Relaxed structures: VPt3

In VPt3, one Pt atom in 24 was replaced by Nb or Ta. All runs used one cell of 32 atoms, in which the atoms and the lattice relaxed.

VPt3 (Pm-3m), spin-polarized, relaxed in HSEsol:
{"group": "Pm-3m", "cell": {"a": 3.869}, "sites": [["Pt", "3c", 0, 0.5, 0.5], ["V", "1a", 0, 0, 0]]}

Nb substituting for Pt in VPt3 (Pm-3m), 1 in 24, spin-polarized, relaxed in r2SCAN:
{"group": "P4/mmm", "cell": {"a": 7.805, "c": 7.826}, "sites": [["Nb", "1a", 0, 0, 0], ["Pt", "1b", 0, 0, 0.5], ["Pt", "1c", 0.5, 0.5, 0], ["Pt", "1d", 0.5, 0.5, 0.5], ["Pt", "2e", 0, 0.5, 0.5], ["Pt", "2f", 0, 0.5, 0], ["Pt", "8s", 0, 0.2501, 0.2453], ["Pt", "8t", 0.2497, 0.5, 0.2511], ["V", "4j", 0.2542, 0.2542, 0], ["V", "4k", 0.2494, 0.2494, 0.5]]}

Nb substituting for Pt in VPt3 (Pm-3m), 1 in 24, spin-polarized, relaxed in PBEsol:
{"group": "P4/mmm", "cell": {"a": 7.738, "c": 7.775}, "sites": [["Nb", "1a", 0, 0, 0], ["Pt", "1b", 0, 0, 0.5], ["Pt", "1c", 0.5, 0.5, 0], ["Pt", "1d", 0.5, 0.5, 0.5], ["Pt", "2e", 0, 0.5, 0.5], ["Pt", "2f", 0, 0.5, 0], ["Pt", "8s", 0, 0.2506, 0.2464], ["Pt", "8t", 0.2498, 0.5, 0.251], ["V", "4j", 0.2517, 0.2517, 0], ["V", "4k", 0.2493, 0.2493, 0.5]]}

Nb substituting for Pt in VPt3 (Pm-3m), 1 in 24, spin-polarized, relaxed in HSEsol:
{"group": "P4/mmm", "cell": {"a": 7.747, "c": 7.764}, "sites": [["Nb", "1a", 0, 0, 0], ["Pt", "1b", 0, 0, 0.5], ["Pt", "1c", 0.5, 0.5, 0], ["Pt", "1d", 0.5, 0.5, 0.5], ["Pt", "2e", 0, 0.5, 0.5], ["Pt", "2f", 0, 0.5, 0], ["Pt", "8s", 0, 0.25, 0.2444], ["Pt", "8t", 0.2495, 0.5, 0.2507], ["V", "4j", 0.254, 0.254, 0], ["V", "4k", 0.2498, 0.2498, 0.5]]}

Ta substituting for Pt in VPt3 (Pm-3m), 1 in 24, spin-polarized, relaxed in r2SCAN:
{"group": "P4/mmm", "cell": {"a": 7.833, "c": 7.795}, "sites": [["Pt", "1b", 0, 0, 0.5], ["Pt", "1c", 0.5, 0.5, 0], ["Pt", "1d", 0.5, 0.5, 0.5], ["Pt", "2e", 0, 0.5, 0.5], ["Pt", "2f", 0, 0.5, 0], ["Pt", "8s", 0, 0.2494, 0.2422], ["Pt", "8t", 0.2495, 0.5, 0.2522], ["Ta", "1a", 0, 0, 0], ["V", "4j", 0.2582, 0.2582, 0], ["V", "4k", 0.2485, 0.2485, 0.5]]}

Ta substituting for Pt in VPt3 (Pm-3m), 1 in 24, spin-polarized, relaxed in PBEsol:
{"group": "P4/mmm", "cell": {"a": 7.743, "c": 7.772}, "sites": [["Pt", "1b", 0, 0, 0.5], ["Pt", "1c", 0.5, 0.5, 0], ["Pt", "1d", 0.5, 0.5, 0.5], ["Pt", "2e", 0, 0.5, 0.5], ["Pt", "2f", 0, 0.5, 0], ["Pt", "8s", 0, 0.2504, 0.2455], ["Pt", "8t", 0.2497, 0.5, 0.2512], ["Ta", "1a", 0, 0, 0], ["V", "4j", 0.2529, 0.2529, 0], ["V", "4k", 0.2492, 0.2492, 0.5]]}

Ta substituting for Pt in VPt3 (Pm-3m), 1 in 24, spin-polarized, relaxed in HSE06:
{"group": "P4/mmm", "cell": {"a": 7.86, "c": 7.766}, "sites": [["Pt", "1b", 0, 0, 0.5], ["Pt", "1c", 0.5, 0.5, 0], ["Pt", "1d", 0.5, 0.5, 0.5], ["Pt", "2e", 0, 0.5, 0.5], ["Pt", "2f", 0, 0.5, 0], ["Pt", "8s", 0, 0.2492, 0.2399], ["Pt", "8t", 0.2494, 0.5, 0.2528], ["Ta", "1a", 0, 0, 0], ["V", "4j", 0.2608, 0.2608, 0], ["V", "4k", 0.2486, 0.2486, 0.5]]}

Ta substituting for Pt in VPt3 (Pm-3m), 1 in 24, spin-polarized, relaxed in HSEsol:
{"group": "P4/mmm", "cell": {"a": 7.792, "c": 7.706}, "sites": [["Pt", "1b", 0, 0, 0.5], ["Pt", "1c", 0.5, 0.5, 0], ["Pt", "1d", 0.5, 0.5, 0.5], ["Pt", "2e", 0, 0.5, 0.5], ["Pt", "2f", 0, 0.5, 0], ["Pt", "8s", 0, 0.2495, 0.2408], ["Pt", "8t", 0.2495, 0.5, 0.2527], ["Ta", "1a", 0, 0, 0], ["V", "4j", 0.2599, 0.2599, 0], ["V", "4k", 0.2486, 0.2486, 0.5]]}
